Relaxed structures: Ti2WMoC4

Films of Ti2WMoC4 with (010) faces were cut to different thicknesses. Each has the bulk's composition, and bare surfaces. Indices refer to the conventional cell of the ordered crystal (C2/m). On the hexagonal axes of the simpler crystal in which Mo and W aren't told apart, (010) is of the type {11-20}. The in-plane lattice was held at the bulk's, and all atoms relaxed.

The (010) surface of Ti2WMoC4 (C2/m), 4.6 Å film, relaxed in r2SCAN (VASP):
24
Lattice="5.3023 0.0002 0 -1.7652 10.0807 0 0 0 16.039" pbc="T T F"
C 2.727 3.823 6.438
C 0.81 6.258 6.438
C 4.376 1.223 6.481
C -0.839 8.858 6.481
Ti 0.874 2.544 6.612
Ti 2.663 7.537 6.612
Mo 2.651 0 6.695
W -0.883 5.04 6.682
W 0 0 8.02
C 1.751 1.284 8.02
Ti 3.522 2.51 8.02
C -0.01 3.782 8.02
Mo 1.769 5.04 8.02
C 3.547 6.299 8.02
Ti 0.015 7.571 8.02
C 1.786 8.797 8.02
Mo 2.651 0 9.344
Ti 0.874 2.544 9.427
W -0.883 5.04 9.357
Ti 2.663 7.537 9.427
C 4.376 1.223 9.559
C 2.727 3.823 9.601
C 0.81 6.258 9.601
C -0.839 8.858 9.559

The (010) surface of Ti2WMoC4 (C2/m), 4.6 Å film, relaxed in PBEsol (VASP):
24
Lattice="5.2654 0 0 -1.7533 10.0018 0 0 0 16.039" pbc="T T F"
C 4.343 1.214 6.484
C 2.7 3.789 6.451
C 0.812 6.213 6.451
C -0.831 8.788 6.484
Ti 0.871 2.519 6.62
Ti 2.641 7.483 6.62
Mo 2.633 0 6.698
W -0.877 5.001 6.687
W 0 0 8.02
C 1.742 1.275 8.02
Ti 3.498 2.491 8.02
C -0.004 3.743 8.02
Mo 1.756 5.001 8.02
C 3.516 6.259 8.02
Ti 0.014 7.51 8.02
C 1.771 8.726 8.02
Mo 2.633 0 9.341
Ti 0.871 2.519 9.419
W -0.877 5.001 9.352
Ti 2.641 7.483 9.419
C 4.343 1.214 9.555
C 2.7 3.789 9.588
C 0.812 6.213 9.588
C -0.831 8.788 9.555

The (010) surface of Ti2WMoC4 (C2/m), 6.1 Å film, relaxed in r2SCAN (VASP):
32
Lattice="5.3023 0.0002 0 -1.7652 10.0807 0 0 0 17.5585" pbc="T T F"
C 4.333 1.213 6.468
C 2.745 3.847 6.465
C 0.792 6.234 6.465
C -0.796 8.868 6.468
Ti 0.884 2.566 6.621
Ti 2.653 7.515 6.621
Mo 2.651 0 6.72
W -0.883 5.04 6.759
W 0 0 7.854
Ti 3.524 2.516 7.947
Ti 0.014 7.565 7.947
C 1.737 1.3 7.953
C 0.001 3.774 8.018
Mo 1.769 5.04 7.966
C 3.536 6.307 8.018
C 1.8 8.781 7.953
C 4.418 1.266 9.541
C -0.881 8.815 9.541
Mo 2.651 0 9.592
Ti 0.896 2.525 9.612
C 2.683 3.74 9.605
C 0.854 6.341 9.605
Ti 2.641 7.556 9.612
W -0.883 5.04 9.704
W 0 0 10.8
Mo 1.769 5.04 10.838
Ti 3.536 2.474 10.938
Ti 0.001 7.607 10.938
C 1.675 1.194 11.093
C 0.087 3.828 11.091
C 3.45 6.253 11.091
C 1.862 8.887 11.093

The (010) surface of Ti2WMoC4 (C2/m), 6.1 Å film, relaxed in PBEsol (VASP):
32
Lattice="5.2654 0 0 -1.7533 10.0018 0 0 0 17.5585" pbc="T T F"
C 4.302 1.207 6.471
C 2.719 3.813 6.47
C 0.793 6.189 6.47
C -0.79 8.795 6.471
Ti 0.875 2.538 6.635
Ti 2.637 7.464 6.635
Mo 2.633 0 6.729
W -0.877 5.001 6.762
W 0 0 7.882
C 1.731 1.288 7.975
Ti 3.499 2.497 7.962
C 0.003 3.74 8.03
Mo 1.756 5.001 7.977
C 3.51 6.262 8.03
Ti 0.013 7.505 7.962
C 1.781 8.714 7.975
C 4.386 1.261 9.529
C -0.874 8.741 9.529
Mo 2.633 0 9.581
Ti 0.89 2.504 9.596
C 2.657 3.713 9.584
C 0.855 6.289 9.584
Ti 2.622 7.498 9.596
W -0.877 5.001 9.677
W 0 0 10.797
Mo 1.756 5.001 10.83
Ti 3.514 2.463 10.923
Ti -0.001 7.539 10.923
C 1.67 1.188 11.089
C 0.086 3.794 11.087
C 3.426 6.208 11.087
C 1.842 8.813 11.089

The (010) surface of Ti2WMoC4 (C2/m), 7.6 Å film, relaxed in r2SCAN (VASP):
40
Lattice="5.3023 0.0002 0 -1.7652 10.0807 0 0 0 19.078" pbc="T T F"
C 2.748 3.824 6.425
C 0.789 6.257 6.425
C 4.348 1.201 6.462
C -0.811 8.88 6.462
Ti 0.895 2.55 6.621
Ti 2.642 7.531 6.621
Mo 2.651 0 6.719
W -0.883 5.04 6.718
W 0 0 7.874
Mo 1.769 5.04 7.869
C 1.752 1.288 7.981
Ti 3.528 2.508 7.971
C -0.008 3.769 7.995
C 3.545 6.312 7.995
Ti 0.01 7.573 7.971
C 1.786 8.793 7.981
Mo 2.651 0 9.539
C 4.436 1.258 9.539
Ti 0.884 2.529 9.539
C 2.656 3.775 9.539
W -0.883 5.04 9.539
C 0.881 6.306 9.539
Ti 2.653 7.552 9.539
C -0.899 8.823 9.539
C 1.752 1.288 11.097
Ti 3.528 2.508 11.107
C -0.008 3.769 11.083
C 3.545 6.312 11.083
Ti 0.01 7.573 11.107
C 1.786 8.793 11.097
W 0 0 11.204
Mo 1.769 5.04 11.209
Mo 2.651 0 12.359
W -0.883 5.04 12.36
Ti 0.895 2.55 12.457
Ti 2.642 7.531 12.457
C 4.348 1.201 12.616
C -0.811 8.88 12.616
C 2.748 3.824 12.653
C 0.789 6.257 12.653

The (010) surface of Ti2WMoC4 (C2/m), 7.6 Å film, relaxed in PBEsol (VASP):
40
Lattice="5.2654 0 0 -1.7533 10.0018 0 0 0 19.078" pbc="T T F"
C 2.726 3.8 6.438
C 0.786 6.202 6.438
C 4.316 1.197 6.472
C -0.804 8.805 6.472
Ti 0.88 2.524 6.639
Ti 2.632 7.478 6.639
Mo 2.633 0 6.734
W -0.877 5.001 6.728
W 0 0 7.915
Mo 1.756 5.001 7.948
C 1.74 1.278 7.999
Ti 3.497 2.494 7.994
C -0.007 3.734 8.012
C 3.519 6.267 8.012
Ti 0.015 7.508 7.994
C 1.772 8.723 7.999
Mo 2.633 0 9.539
C 4.402 1.251 9.539
Ti 0.871 2.501 9.539
C 2.627 3.742 9.539
W -0.877 5.001 9.539
C 0.885 6.26 9.539
Ti 2.641 7.501 9.539
C -0.89 8.751 9.539
C 1.74 1.278 11.079
Ti 3.497 2.494 11.084
C -0.007 3.734 11.066
Mo 1.756 5.001 11.13
C 3.519 6.267 11.066
Ti 0.015 7.508 11.084
C 1.772 8.723 11.079
W 0 0 11.163
Mo 2.633 0 12.344
Ti 0.88 2.524 12.439
W -0.877 5.001 12.351
Ti 2.632 7.478 12.439
C 4.316 1.197 12.606
C 2.726 3.8 12.64
C 0.786 6.202 12.64
C -0.804 8.805 12.606
